Relaxed structures: CeIrIn5

In CeIrIn5, one Ir atom in 4 was replaced by Mn, Fe or Cu. All runs used one cell of 28 atoms, in which the atoms and the lattice relaxed.

CeIrIn5 (P4/mmm), spin-polarized, relaxed in PBEsol:
{"group": "P4/mmm", "cell": {"a": 4.65, "c": 7.401}, "sites": [["Ce", "1a", 0, 0, 0], ["In", "1c", 0.5, 0.5, 0], ["In", "4i", 0, 0.5, 0.3013], ["Ir", "1b", 0, 0, 0.5]]}

CeIrIn5 (P4/mmm), spin-polarized, relaxed in r2SCAN (doubtful):
{"group": "P4/mmm", "cell": {"a": 4.698, "c": 7.506}, "sites": [["Ce", "1a", 0, 0, 0], ["In", "1c", 0.5, 0.5, 0], ["In", "4i", 0, 0.5, 0.3042], ["Ir", "1b", 0, 0, 0.5]]}

CeIrIn5 (P4/mmm), spin-polarized, relaxed in HISS (doubtful):
{"group": "P4/mmm", "cell": {"a": 4.679, "c": 7.514}, "sites": [["Ce", "1a", 0, 0, 0], ["In", "1c", 0.5, 0.5, 0], ["In", "4i", 0, 0.5, 0.3066], ["Ir", "1b", 0, 0, 0.5]]}

CeIrIn5 (P4/mmm), spin-polarized, relaxed in HSE06 (doubtful):
{"group": "P4/mmm", "cell": {"a": 4.692, "c": 7.539}, "sites": [["Ce", "1a", 0, 0, 0], ["In", "1c", 0.5, 0.5, 0], ["In", "4i", 0, 0.5, 0.3058], ["Ir", "1b", 0, 0, 0.5]]}

Mn substituting for Ir in CeIrIn5 (P4/mmm), 1 in 4, spin-polarized, relaxed in PBEsol:
{"group": "I4/mmm", "cell": {"a": 9.302, "c": 14.822}, "sites": [["Ce", "4d", 0, 0.5, 0.25], ["Ce", "4e", 0, 0, 0.2499], ["In", "8f", 0.25, 0.25, 0.25], ["In", "16n", 0, 0.2488, 0.0986], ["In", "16n", 0, 0.2506, 0.4005], ["Ir", "2b", 0, 0, 0.5], ["Ir", "4c", 0, 0.5, 0], ["Mn", "2a", 0, 0, 0]]}
